Relaxed structures: TiNbRu2

One point defect at a time was put into TiNbRu2: Nb vacancy; Ti-on-Nb antisite. The perfect cell has 32 atoms. Its lattice was held, and the atoms relaxed.

A neutral Ti-on-Nb antisite in TiNbRu2 (Fm-3m), 32-atom cell, relaxed in PBEsol (VASP):
{"group": "Fm-3m", "cell": {"a": 12.373}, "sites": [["Nb", "4b", 0, 0, 0.5], ["Nb", "24d", 0, 0.25, 0.25], ["Ru", "32f", 0.1239, 0.1239, 0.1239], ["Ru", "32f", 0.1248, 0.1248, 0.3752], ["Ti", "4a", 0, 0, 0], ["Ti", "8c", 0.25, 0.25, 0.25], ["Ti", "24e", 0, 0, 0.2488]]}
